Relaxed structures from a DFT study of P on O's site in In2O3 (Ia-3)

They can include metastable forms and reference structures, such as a clean host or a free molecule. Learned potentials proposed many of the starting structures, and made any amorphous part.

A periodic cell (In32O47P, net moment 1 μB), relaxed in HSE06:
80
Lattice="0 0 -10.1568 0 10.1568 0 10.1568 0 0" pbc="T T T"
In 7.571 2.162 -10.131
In 2.565 2.889 -10.128
In 0.004 5.128 -10.121
In 10.155 10.114 -10.132
O 3.692 1.343 -9.192
O 6.494 3.728 -9.186
O 1.437 6.423 -9.176
O 8.724 8.793 -9.182
O 9.178 1.414 -8.845
O 0.958 3.657 -8.844
O 6.056 6.486 -8.822
O 4.116 8.72 -8.835
O 1.345 9.133 -8.752
O 6.4 0.946 -8.747
O 3.751 4.111 -8.739
O 8.812 6.056 -8.725
In 5.103 2.542 -7.978
In 0.006 7.602 -7.963
In 2.897 10.134 -7.663
In 2.215 5.106 -7.643
In 7.287 5.062 -7.618
In 7.926 10.138 -7.649
In 0.009 2.52 -7.314
In 5.082 7.609 -7.287
O 1.357 0.955 -6.651
O 4.173 1.401 -6.453
O 8.837 4.091 -6.514
O 3.758 6.056 -6.509
O 6.413 9.158 -6.503
O 6.064 3.651 -6.427
O 0.982 6.526 -6.414
O 9.143 8.679 -6.449
O 8.669 1.32 -6.153
O 1.469 3.79 -6.157
O 6.517 6.407 -6.062
O 3.658 8.813 -6.069
In 2.696 2.291 -5.248
In 10.117 10.046 -5.21
In 7.638 2.856 -5.094
In 0.026 5.058 -5.098
In 5.119 5.094 -5.079
In 2.558 7.269 -5.083
In 7.597 7.929 -5.066
In 5.083 10.127 -5.073
O 6.51 1.324 -4.113
O 3.738 3.762 -4.135
O 8.75 6.395 -4.122
O 1.433 8.805 -4.11
P 0.748 1.767 -3.882
O 9.185 3.658 -3.753
O 3.745 0.956 -3.663
O 6.45 4.094 -3.66
O 1.355 6.029 -3.664
O 4.115 6.498 -3.74
O 6.038 8.718 -3.735
O 8.786 9.12 -3.665
In 5.093 2.531 -2.895
In 0.005 7.604 -2.896
In 2.885 5.055 -2.552
In 7.965 5.088 -2.559
In 2.227 10.127 -2.507
In 7.289 10.145 -2.548
In 5.083 7.6 -2.199
In 10.096 2.607 -1.848
O 6.036 1.408 -1.355
O 4.108 3.649 -1.358
O 6.425 6.039 -1.43
O 3.741 9.162 -1.424
O 8.766 0.935 -1.336
O 1.361 4.168 -1.333
O 9.183 6.5 -1.346
O 0.978 8.712 -1.349
O 3.663 6.408 -0.98
O 6.497 8.802 -0.98
O 1.454 1.302 -0.87
O 8.67 3.782 -0.897
In 5.084 5.073 -0.014
In 7.61 7.267 -0.007
In 2.547 7.939 -0.011
In 5.077 10.144 -0.02

A periodic cell (In32O47P, charge +5), relaxed in DD-RSH-CAM:
80
Lattice="0 0 -10.1568 0 10.1568 0 10.1568 0 0" pbc="T T T"
In 10.145 5.129 -10.121
In 0.036 10.079 -10.141
O 1.415 6.47 -9.256
O 8.774 8.735 -9.274
O 3.678 1.334 -9.21
O 6.493 3.718 -9.202
O 6.412 0.939 -8.8
O 3.769 4.112 -8.791
O 6.06 6.483 -8.828
O 4.124 8.726 -8.828
O 8.825 6.031 -8.717
O 1.352 9.185 -8.719
O 9.135 1.32 -8.646
O 1.059 3.712 -8.645
In 5.1 2.532 -8.036
In 0.011 7.596 -8.033
In 2.338 5.272 -7.828
In 7.837 9.925 -7.849
In 7.252 5.08 -7.657
In 2.933 10.12 -7.661
In 0.001 2.532 -7.354
In 5.091 7.601 -7.305
O 4.22 1.35 -6.502
O 5.985 3.694 -6.474
O 8.787 4.027 -6.451
O 3.735 6.054 -6.516
O 1.019 6.446 -6.498
O 9.147 8.74 -6.521
O 6.447 9.155 -6.522
O 1.413 1.01 -6.409
O 6.51 6.413 -6.065
O 3.672 8.796 -6.061
O 9.268 1.652 -5.298
O 0.982 3.362 -5.313
In 2.86 2.156 -5.197
In 10.046 5.328 -5.185
In 0.121 9.84 -5.234
In 7.383 2.942 -5.139
In 5.093 5.133 -5.082
In 2.604 7.26 -5.066
In 7.572 7.947 -5.066
In 5.1 10.084 -5.09
P 0.083 2.473 -4.378
O 6.465 1.344 -4.177
O 3.712 3.732 -4.179
O 8.687 6.389 -4.069
O 1.489 8.866 -4.069
O 3.639 0.967 -3.672
O 9.295 3.513 -3.705
O 6.485 4.118 -3.653
O 1.318 6.083 -3.705
O 4.107 6.481 -3.736
O 6.073 8.745 -3.739
O 8.869 9.152 -3.717
In 5.091 2.541 -2.867
In 0.004 7.608 -2.824
In 7.311 10.135 -2.552
In 2.868 5.089 -2.545
In 7.9 5.134 -2.467
In 2.305 10.051 -2.461
In 5.1 7.6 -2.208
In 0 2.546 -1.771
O 6.077 1.395 -1.404
O 4.1 3.667 -1.401
O 6.396 6.06 -1.416
O 3.8 9.139 -1.416
O 8.832 0.956 -1.31
O 1.35 4.109 -1.298
O 9.172 6.476 -1.343
O 1.02 8.719 -1.338
O 1.48 1.297 -1.022
O 3.658 6.404 -0.994
O 6.531 8.808 -0.999
O 8.701 3.761 -0.925
In 7.546 2.176 -0.001
In 2.636 2.878 -0.009
In 5.088 5.082 -0.039
In 7.586 7.245 -0.024
In 2.602 7.953 -0.014
In 5.097 10.129 -0.044

A periodic cell (In32O47P, charge +4, net moment 1 μB), relaxed in DD-RSH-CAM:
80
Lattice="0 0 -10.1568 0 10.1568 0 10.1568 0 0" pbc="T T T"
In 7.596 2.199 -10.108
In 0.007 5.032 -10.142
In 2.587 7.916 -10.109
In 10.147 10.14 -10.124
O 3.671 1.373 -9.292
O 6.506 3.739 -9.178
O 1.435 6.407 -9.168
O 8.737 8.763 -9.225
O 1.01 3.645 -8.84
O 3.749 4.104 -8.754
O 6.077 6.485 -8.818
O 4.126 8.737 -8.8
O 6.423 0.955 -8.749
O 8.817 5.991 -8.746
O 9.169 1.361 -8.618
O 1.308 9.214 -8.605
In 10.116 7.519 -8.062
In 5.124 2.586 -8.014
In 3.005 0.088 -7.771
In 2.258 5.115 -7.659
In 7.902 10.033 -7.712
In 7.289 5.068 -7.624
In 0.06 2.615 -7.296
In 5.11 7.586 -7.321
O 1.47 1.115 -6.551
O 4.216 1.416 -6.513
O 8.832 4.048 -6.459
O 3.786 6.092 -6.511
O 9.19 8.747 -6.49
O 6.367 9.172 -6.499
O 6.061 3.702 -6.424
O 0.983 6.653 -6.362
O 1.462 3.822 -6.083
O 6.552 6.44 -6.059
O 3.339 8.933 -6.018
In 0.924 9.399 -5.834
O 8.782 1.347 -5.571
In 2.759 2.354 -5.303
In 5.006 0.003 -5.074
In 0.004 5.14 -5.092
In 5.15 5.13 -5.071
In 7.594 7.996 -5.097
In 7.526 3.016 -5.017
In 2.661 7.132 -5.013
P 9.496 0.701 -4.352
O 6.346 1.414 -4.098
O 3.732 3.773 -4.143
O 8.819 6.626 -4.054
O 1.474 8.696 -3.956
O 3.461 1.026 -3.762
O 8.682 9.654 -3.805
O 9.218 3.75 -3.701
O 1.406 5.964 -3.658
O 4.172 6.478 -3.706
O 6.051 8.781 -3.74
O 6.448 4.181 -3.624
In 5.046 2.594 -2.874
In 0.176 7.449 -2.757
In 7.102 0.076 -2.455
In 2.915 5.052 -2.507
In 7.976 5.125 -2.505
In 2.27 10.049 -2.458
In 5.112 7.597 -2.176
In 10.03 2.583 -2.114
O 4.098 3.678 -1.355
O 1.33 4.078 -1.421
O 6.442 6.062 -1.402
O 3.78 9.153 -1.392
O 8.741 0.948 -1.303
O 5.982 1.465 -1.325
O 9.22 6.455 -1.31
O 1.01 8.697 -1.257
O 1.352 1.327 -1.172
O 3.675 6.416 -0.967
O 6.495 8.812 -0.973
O 8.703 3.728 -0.928
In 2.541 2.894 -0.054
In 5.093 5.081 -0.001
In 7.608 7.246 -0.014
In 5.098 10.152 -0.009

A periodic cell (In32O47P, charge +3), relaxed in DD-RSH-CAM:
80
Lattice="0 0 -10.1568 0 10.1568 0 10.1568 0 0" pbc="T T T"
In 5.105 10.15 -10.151
In 7.601 2.197 -10.09
In 5.079 5.081 -10.15
In 2.579 7.918 -10.109
In 10.155 10.133 -10.12
O 3.679 1.367 -9.278
O 6.504 3.742 -9.176
O 1.432 6.393 -9.185
O 8.746 8.756 -9.203
O 0.999 3.638 -8.836
O 8.824 5.999 -8.754
O 6.076 6.484 -8.807
O 4.152 8.727 -8.793
O 6.429 0.955 -8.734
O 3.74 4.099 -8.75
O 1.355 9.184 -8.7
O 9.172 1.362 -8.59
In 5.121 2.585 -8.009
In 10.149 7.53 -8.044
In 3.005 0.054 -7.762
In 2.239 5.106 -7.655
In 7.928 10.038 -7.699
In 7.293 5.084 -7.621
In 0.05 2.612 -7.269
In 5.124 7.595 -7.298
O 1.522 1.126 -6.639
O 4.241 1.413 -6.504
O 8.827 4.08 -6.487
O 3.794 6.085 -6.515
O 9.237 8.75 -6.488
O 6.404 9.19 -6.486
O 6.059 3.72 -6.423
O 1.003 6.565 -6.403
O 1.455 3.796 -6.068
O 6.562 6.465 -6.042
O 3.41 8.924 -6.017
In 0.852 9.57 -5.654
O 8.833 1.457 -5.516
In 2.773 2.351 -5.318
In 5.018 0.006 -5.064
In 5.149 5.141 -5.066
In 10.15 5.148 -5.1
In 7.623 8.044 -5.08
In 7.529 3.038 -5.01
In 2.655 7.138 -5.04
P 9.551 0.785 -4.257
O 6.333 1.422 -4.088
O 3.728 3.771 -4.143
O 8.827 6.677 -4.053
O 1.564 8.636 -3.929
O 3.447 1.025 -3.762
O 8.675 9.706 -3.755
O 9.17 3.858 -3.724
O 1.404 5.951 -3.672
O 4.164 6.475 -3.705
O 6.046 8.782 -3.728
O 6.423 4.189 -3.612
In 5.042 2.597 -2.869
In 0.184 7.447 -2.762
In 2.897 5.041 -2.511
In 7.968 5.138 -2.504
In 7.11 0.077 -2.438
In 2.274 10.043 -2.443
In 9.988 2.519 -2.192
In 5.105 7.594 -2.175
O 1.315 4.046 -1.439
O 6.437 6.061 -1.391
O 3.784 9.152 -1.378
O 5.972 1.463 -1.318
O 4.085 3.674 -1.348
O 9.217 6.45 -1.311
O 0.998 8.689 -1.277
O 8.71 0.909 -1.214
O 1.358 1.308 -1.142
O 8.705 3.699 -0.956
O 3.669 6.412 -0.968
O 6.49 8.801 -0.961
In 2.519 2.871 -0.054
In 0.003 5.009 -0.001
In 7.617 7.245 -0.003

A periodic cell (In32O47P, charge +2, net moment 1 μB), relaxed in DD-RSH-CAM:
80
Lattice="0 0 -10.1568 0 10.1568 0 10.1568 0 0" pbc="T T T"
In 7.563 2.169 -10.154
In 5.094 10.14 -10.151
In 2.634 2.911 -10.11
In 0.015 5.168 -10.118
In 7.597 7.287 -10.146
In 2.571 7.934 -10.117
In 10.151 10.062 -10.109
O 3.699 1.349 -9.176
O 6.494 3.73 -9.211
O 1.431 6.439 -9.15
O 8.722 8.794 -9.16
O 9.203 1.427 -8.875
O 6.417 0.964 -8.761
O 0.976 3.663 -8.833
O 6.048 6.499 -8.811
O 4.106 8.744 -8.799
O 3.757 4.124 -8.731
O 8.812 6.076 -8.746
O 1.347 9.159 -8.719
In 5.099 2.541 -8
In 10.152 7.623 -7.963
In 7.263 5.098 -7.653
In 7.91 10.126 -7.658
In 2.226 5.112 -7.636
In 2.888 10.152 -7.635
In 10.138 2.543 -7.339
In 5.072 7.618 -7.272
O 8.794 4.119 -6.558
O 1.37 0.999 -6.515
O 4.164 1.411 -6.453
O 6 3.701 -6.472
O 3.735 6.077 -6.486
O 6.4 9.165 -6.494
O 1 6.563 -6.433
O 9.143 8.694 -6.433
O 8.649 1.329 -6.188
O 1.42 3.784 -6.101
O 6.502 6.423 -6.05
O 3.638 8.827 -6.04
In 2.684 2.297 -5.258
In 7.477 2.825 -5.253
In 10.141 5.185 -5.224
In 10.099 10.084 -5.21
In 5.101 5.123 -5.076
In 2.55 7.303 -5.064
In 7.578 7.944 -5.068
In 5.047 10.128 -5.078
O 6.412 1.339 -4.131
O 9.308 3.364 -4.104
O 3.733 3.758 -4.133
O 8.736 6.33 -4.098
O 1.388 8.924 -4.075
P 0.216 2.199 -3.926
O 3.527 1.029 -3.695
O 6.541 4.081 -3.702
O 1.333 6.071 -3.691
O 4.099 6.505 -3.723
O 6.024 8.746 -3.727
O 8.781 9.133 -3.679
In 5.08 2.553 -2.893
In 10.148 7.615 -2.882
In 2.88 5.094 -2.54
In 7.907 5.135 -2.504
In 2.277 10.047 -2.451
In 7.268 10.144 -2.541
In 5.086 7.608 -2.187
In 0.071 2.525 -1.578
O 6.037 1.402 -1.38
O 4.122 3.677 -1.371
O 6.404 6.064 -1.409
O 3.781 9.147 -1.387
O 8.787 0.906 -1.317
O 1.402 4.179 -1.279
O 9.165 6.513 -1.348
O 0.998 8.692 -1.328
O 8.698 3.781 -0.996
O 3.662 6.42 -0.969
O 6.503 8.809 -0.974
O 1.544 1.237 -0.886
In 5.077 5.094 -0.002

A periodic cell (In32O47P, charge +1), relaxed in DD-RSH-CAM:
80
Lattice="0 0 -10.1568 0 10.1568 0 10.1568 0 0" pbc="T T T"
In 7.561 2.157 -10.14
In 2.615 2.902 -10.122
In 0.019 5.142 -10.134
In 7.601 7.276 -10.144
In 2.566 7.929 -10.115
In 5.085 10.139 -10.139
In 10.148 10.056 -10.097
O 3.694 1.352 -9.165
O 6.49 3.722 -9.205
O 1.426 6.431 -9.156
O 8.714 8.785 -9.142
O 9.191 1.416 -8.87
O 0.963 3.646 -8.885
O 8.815 6.072 -8.755
O 6.047 6.494 -8.808
O 4.099 8.747 -8.787
O 6.402 0.961 -8.743
O 3.758 4.123 -8.743
O 1.346 9.14 -8.723
In 5.082 2.542 -7.967
In 10.145 7.629 -7.942
In 2.24 5.132 -7.659
In 7.266 5.091 -7.653
In 2.868 0.01 -7.618
In 7.909 10.133 -7.641
In 10.151 2.545 -7.357
In 5.075 7.629 -7.263
O 1.327 0.992 -6.581
O 8.805 4.126 -6.59
O 6.022 3.696 -6.458
O 3.747 6.092 -6.49
O 6.392 9.171 -6.479
O 4.115 1.442 -6.411
O 1 6.592 -6.423
O 9.143 8.724 -6.403
O 8.622 1.351 -6.209
O 1.453 3.838 -6.208
O 6.509 6.426 -6.048
O 3.638 8.84 -6.035
In 2.598 2.324 -5.188
In 7.541 2.843 -5.219
In 0.017 5.152 -5.226
In 5.111 5.119 -5.078
In 2.551 7.313 -5.06
In 7.583 7.942 -5.056
In 10.061 10.144 -5.144
In 5.036 10.152 -5.06
O 9.417 3.392 -4.158
O 6.445 1.339 -4.12
O 3.767 3.767 -4.128
O 8.751 6.32 -4.104
O 1.397 8.914 -4.06
P 0.37 2.179 -3.953
O 6.564 4.079 -3.696
O 1.352 6.068 -3.692
O 4.108 6.505 -3.723
O 6.014 8.746 -3.718
O 3.599 0.998 -3.645
O 8.76 9.089 -3.644
In 5.087 2.536 -2.896
In 0.003 7.605 -2.888
In 2.882 5.071 -2.55
In 7.932 5.126 -2.513
In 7.266 10.136 -2.531
In 2.273 10.052 -2.449
In 5.083 7.602 -2.181
In 0.043 2.474 -1.646
O 6.031 1.392 -1.365
O 4.127 3.664 -1.369
O 6.415 6.054 -1.41
O 3.771 9.137 -1.37
O 8.76 0.873 -1.282
O 1.394 4.159 -1.31
O 9.174 6.5 -1.349
O 0.994 8.683 -1.322
O 8.698 3.754 -1.014
O 3.664 6.409 -0.967
O 6.493 8.796 -0.959
O 1.531 1.224 -0.872
In 5.082 5.081 -0.007

A periodic cell (In32O47P, net moment 1 μB), relaxed in DD-RSH-CAM:
80
Lattice="0 0 -10.1568 0 10.1568 0 10.1568 0 0" pbc="T T T"
In 7.571 2.161 -10.13
In 2.565 2.889 -10.129
In 0.004 5.129 -10.12
In -0.001 10.114 -10.133
O 3.698 1.346 -9.19
O 6.488 3.723 -9.184
O 1.43 6.425 -9.173
O 8.731 8.79 -9.181
O 6.406 0.949 -8.753
O 9.176 1.407 -8.841
O 0.96 3.663 -8.84
O 6.058 6.481 -8.817
O 4.114 8.727 -8.828
O 1.349 9.131 -8.758
O 3.746 4.108 -8.746
O 8.808 6.057 -8.732
In 5.103 2.541 -7.981
In 0.005 7.601 -7.966
In 2.898 10.134 -7.663
In 2.213 5.104 -7.643
In 7.285 5.064 -7.618
In 7.927 10.139 -7.65
In 0.008 2.521 -7.315
In 5.082 7.609 -7.284
O 1.363 0.958 -6.652
O 4.17 1.399 -6.458
O 8.832 4.09 -6.51
O 3.753 6.058 -6.504
O 9.142 8.684 -6.456
O 6.417 9.156 -6.498
O 6.064 3.659 -6.433
O 0.984 6.521 -6.42
O 8.673 1.323 -6.159
O 1.464 3.788 -6.162
O 6.508 6.41 -6.063
O 3.666 8.809 -6.069
In 2.703 2.297 -5.254
In 10.112 10.04 -5.217
In 7.637 2.858 -5.096
In 0.024 5.061 -5.1
In 5.118 5.094 -5.08
In 2.558 7.267 -5.083
In 7.596 7.93 -5.067
In 5.084 10.129 -5.075
O 6.504 1.329 -4.11
O 3.747 3.759 -4.135
O 8.754 6.402 -4.12
O 1.426 8.798 -4.108
P 0.743 1.772 -3.885
O 9.177 3.672 -3.752
O 3.742 0.956 -3.668
O 6.452 4.094 -3.667
O 1.36 6.03 -3.671
O 4.113 6.493 -3.735
O 6.039 8.725 -3.731
O 8.779 9.115 -3.672
In 5.094 2.531 -2.895
In 0.004 7.603 -2.897
In 2.885 5.055 -2.55
In 7.963 5.089 -2.56
In 2.239 10.11 -2.499
In 7.288 10.145 -2.547
In 5.086 7.598 -2.198
In 10.094 2.611 -1.843
O 6.037 1.401 -1.358
O 4.107 3.656 -1.362
O 6.43 6.041 -1.422
O 3.743 9.154 -1.41
O 8.761 0.939 -1.326
O 1.363 4.165 -1.323
O 9.181 6.493 -1.349
O 0.983 8.713 -1.349
O 3.671 6.412 -0.98
O 6.492 8.797 -0.981
O 1.446 1.306 -0.873
O 8.677 3.778 -0.897
In 5.084 5.073 -0.013
In 7.61 7.266 -0.007
In 2.549 7.937 -0.005
In 5.081 10.143 -0.017

A periodic cell (In32O47P, charge -1), relaxed in DD-RSH-CAM:
80
Lattice="0 0 -10.1568 0 10.1568 0 10.1568 0 0" pbc="T T T"
In 7.582 2.171 -10.129
In 2.533 2.897 -10.116
In 10.147 5.127 -10.123
In 0.002 10.144 -10.134
O 3.707 1.353 -9.188
O 6.48 3.734 -9.182
O 1.42 6.427 -9.178
O 8.728 8.802 -9.185
O 9.156 1.417 -8.824
O 0.942 3.692 -8.811
O 6.048 6.489 -8.815
O 4.113 8.732 -8.837
O 1.348 9.124 -8.753
O 6.404 0.957 -8.749
O 3.733 4.114 -8.741
O 8.795 6.068 -8.731
In 5.098 2.547 -7.979
In 0.003 7.607 -7.969
In 2.899 10.14 -7.665
In 7.936 0.001 -7.646
In 2.187 5.095 -7.633
In 7.279 5.069 -7.612
In 0.009 2.518 -7.298
In 5.075 7.618 -7.282
O 1.353 0.955 -6.689
O 4.163 1.414 -6.458
O 8.827 4.099 -6.503
O 3.746 6.052 -6.509
O 9.144 8.697 -6.461
O 6.425 9.165 -6.502
O 6.067 3.665 -6.43
O 0.966 6.497 -6.432
O 8.679 1.335 -6.152
O 1.457 3.775 -6.137
O 6.498 6.419 -6.064
O 3.678 8.809 -6.079
In 2.691 2.277 -5.216
In 10.122 10.04 -5.204
In 7.66 2.876 -5.071
In 0.015 5.046 -5.074
In 5.106 5.091 -5.078
In 2.552 7.239 -5.099
In 7.6 7.943 -5.067
In 5.115 10.144 -5.079
O 1.401 8.683 -4.16
O 6.577 1.338 -4.104
O 3.733 3.766 -4.134
O 8.751 6.438 -4.13
P 0.892 1.572 -3.774
O 3.897 0.944 -3.662
O 9.095 3.771 -3.708
O 6.407 4.112 -3.658
O 1.355 5.98 -3.667
O 4.108 6.496 -3.734
O 6.048 8.719 -3.731
O 8.772 9.118 -3.665
In 5.106 2.532 -2.895
In 0.01 7.602 -2.906
In 7.936 5.123 -2.563
In 2.882 5.046 -2.547
In 2.237 10.127 -2.529
In 7.298 10.155 -2.546
In 5.071 7.615 -2.203
In 10.068 2.649 -1.948
O 4.1 3.662 -1.354
O 6.414 6.058 -1.416
O 3.727 9.168 -1.417
O 8.75 0.952 -1.329
O 6.041 1.414 -1.345
O 1.35 4.181 -1.322
O 9.165 6.506 -1.348
O 0.981 8.705 -1.343
O 3.666 6.422 -0.98
O 6.481 8.807 -0.979
O 8.68 3.781 -0.889
O 1.39 1.362 -0.759
In 5.074 0.002 -0.022
In 5.069 5.077 -0.01
In 7.605 7.28 -0.005
In 2.532 7.945 -0.012

A periodic cell (In32O47P, net moment 1 μB), relaxed in DD-RSH-CAM:
80
Lattice="0 0 -10.1568 0 10.1568 0 10.1568 0 0" pbc="T T T"
In 7.56 2.159 -10.139
In 2.617 2.9 -10.121
In 0.018 5.143 -10.134
In 7.602 7.279 -10.147
In 2.569 7.925 -10.115
In 5.085 10.138 -10.14
In 10.149 10.055 -10.099
O 3.692 1.348 -9.162
O 6.491 3.725 -9.203
O 1.427 6.43 -9.154
O 8.716 8.786 -9.142
O 9.192 1.415 -8.871
O 0.964 3.644 -8.885
O 8.817 6.071 -8.753
O 6.049 6.497 -8.812
O 4.099 8.748 -8.788
O 6.402 0.963 -8.74
O 3.761 4.122 -8.741
O 1.345 9.139 -8.721
In 5.082 2.542 -7.964
In 10.145 7.628 -7.938
In 2.242 5.13 -7.659
In 7.269 5.092 -7.652
In 2.864 0.011 -7.616
In 7.909 10.133 -7.641
In 10.151 2.544 -7.359
In 5.076 7.629 -7.267
O 1.325 0.992 -6.578
O 8.806 4.121 -6.59
O 6.023 3.696 -6.457
O 3.748 6.093 -6.492
O 6.391 9.173 -6.481
O 4.116 1.444 -6.41
O 1.002 6.59 -6.422
O 9.142 8.722 -6.402
O 8.623 1.348 -6.208
O 1.451 3.84 -6.208
O 6.509 6.425 -6.053
O 3.637 8.841 -6.039
In 2.598 2.325 -5.19
In 7.539 2.842 -5.219
In 0.012 5.153 -5.226
In 5.111 5.12 -5.077
In 2.551 7.317 -5.06
In 7.583 7.939 -5.056
In 10.063 10.144 -5.141
In 5.036 10.152 -5.06
O 9.409 3.394 -4.153
O 6.448 1.337 -4.119
O 3.763 3.769 -4.127
O 8.747 6.319 -4.106
O 1.398 8.916 -4.062
P 0.367 2.184 -3.955
O 6.557 4.078 -3.696
O 1.347 6.068 -3.692
O 4.105 6.507 -3.725
O 6.014 8.744 -3.722
O 3.596 0.999 -3.647
O 8.762 9.092 -3.644
In 5.088 2.537 -2.894
In 0.002 7.606 -2.886
In 2.878 5.073 -2.55
In 7.931 5.123 -2.517
In 2.277 10.049 -2.45
In 7.267 10.136 -2.531
In 5.085 7.601 -2.186
In 0.044 2.476 -1.639
O 6.03 1.393 -1.363
O 4.126 3.661 -1.367
O 6.413 6.053 -1.414
O 3.775 9.134 -1.373
O 8.761 0.875 -1.281
O 1.394 4.16 -1.307
O 9.173 6.503 -1.347
O 0.999 8.68 -1.32
O 8.695 3.756 -1.014
O 3.664 6.406 -0.967
O 6.497 8.799 -0.96
O 1.534 1.222 -0.876
In 5.082 5.081 -0.008
